Relaxed structures: CuAl4

In CuAl4, every Cu atom was replaced by Ti or Ag. Each began in the structure of CuAl4, and the atoms and the lattice relaxed within its symmetry.

CuAl4 (I4/mmm), relaxed in LDA (ABINIT):
{"group": "I4/mmm", "cell": {"a": 2.792, "c": 18.568}, "sites": [["Al", "4e", 0, 0, 0.0871], ["Al", "4e", 0, 0, 0.3039], ["Cu", "2b", 0, 0, 0.5]]}

CuAl4 (I4/mmm), relaxed in SCAN (VASP):
{"group": "I4/mmm", "cell": {"a": 2.827, "c": 18.541}, "sites": [["Al", "4e", 0, 0, 0.086], ["Al", "4e", 0, 0, 0.3041], ["Cu", "2b", 0, 0, 0.5]]}

TiAl4 (I4/mmm), relaxed in PBEsol (VASP):
{"group": "I4/mmm", "cell": {"a": 2.793, "c": 20.573}, "sites": [["Al", "4e", 0, 0, 0.0972], ["Al", "4e", 0, 0, 0.3013], ["Ti", "2b", 0, 0, 0.5]]}

TiAl4 (I4/mmm), relaxed in SCAN (VASP):
{"group": "I4/mmm", "cell": {"a": 2.794, "c": 20.665}, "sites": [["Al", "4e", 0, 0, 0.097], ["Al", "4e", 0, 0, 0.3014], ["Ti", "2b", 0, 0, 0.5]]}

AgAl4 (I4/mmm), relaxed in PBEsol (VASP):
{"group": "I4/mmm", "cell": {"a": 2.884, "c": 19.479}, "sites": [["Ag", "2b", 0, 0, 0.5], ["Al", "4e", 0, 0, 0.0993], ["Al", "4e", 0, 0, 0.3]]}

AgAl4 (I4/mmm), relaxed in LDA (ABINIT):
{"group": "I4/mmm", "cell": {"a": 2.858, "c": 19.262}, "sites": [["Ag", "2b", 0, 0, 0.5], ["Al", "4e", 0, 0, 0.099], ["Al", "4e", 0, 0, 0.3001]]}
